Tetragonal Hf4SnGe from first principles

The starting structure is a calculated one from the Alexandria database (agm005877037).

Our DFT code relaxed the cell in r2SCAN, with our DFT code's soft PAW datasets, plane waves to 500 eV, Gaussian smearing of 0.1 eV. That geometry also served for the hybrid HSE06 (our DFT code). A copy was also relaxed with PBEsol (our DFT code) and the machine-learned potential SevenNet-0.

Computing times, on virtual CPUs of a shared AMD EPYC server
Method | k-points | One run
r2SCAN (our DFT code) | 5×5×6 | 94 s on 1 CPU
r2SCAN (GPAW) | 5×5×6 | not given
PBEsol (our DFT code) | 5×5×6 | 74 s on 1 CPU
HSE06 (our DFT code) | 5×5×6 | 2.5 min on 12 CPUs
SevenNet-0 | n/a | under 1 s on 1 CPU
One run is the wall time to compute the 12-atom cell from scratch, at fixed geometry with those k-points, plus any analysis of its bands, orbitals and charges, which differs between methods.

HSE06 tends to make a metal's bands too wide and its moments too large, so a GGA is often nearer to measurement. The density of states is a broadened average over interpolated bands, and can be 20% or more from the value at the Fermi level itself.

The crystal is tetragonal (P4/mcc). Its primitive cell in POSCAR format:
Hf4SnGe
1.0
6.7389 0 0
0 6.7389 0
0 0 5.4518
Ge Sn Hf
2 2 8
Direct
0.5 0.5 0.25
0.5 0.5 0.75
0 0 0.25
0 0 0.75
0.1614 0.3563 0
0.8386 0.6437 0
0.6437 0.1614 0
0.3563 0.8386 0
0.1614 0.6437 0.5
0.8386 0.3563 0.5
0.6437 0.8386 0.5
0.3563 0.1614 0.5

Formation energy (eV/atom): r2SCAN gives −0.517, PBEsol gives −0.523, SevenNet-0 gives −0.452
Volume per atom (Å³): r2SCAN gives 20.63, PBEsol gives 20.18, SevenNet-0 gives 21.09
Bulk modulus (GPa): PBEsol gives 132, SevenNet-0 gives 116
Density of states within 0.4 eV of E_F (states/eV per atom): r2SCAN gives 0.41, HSE06 gives 0.31, PBEsol gives 0.48
Shear modulus (GPa): PBEsol gives 80, SevenNet-0 gives 35
Debye temperature from elasticity (K): PBEsol gives 308, SevenNet-0 gives 208
Highest phonon at Γ (cm⁻¹): PBEsol gives 275, SevenNet-0 gives 263

It has no band gap in r2SCAN, and the states at the Fermi level are mainly Hf d. It has none in HSE06 either.

At 0 K, PBEsol finds no imaginary vibration at the zone centre.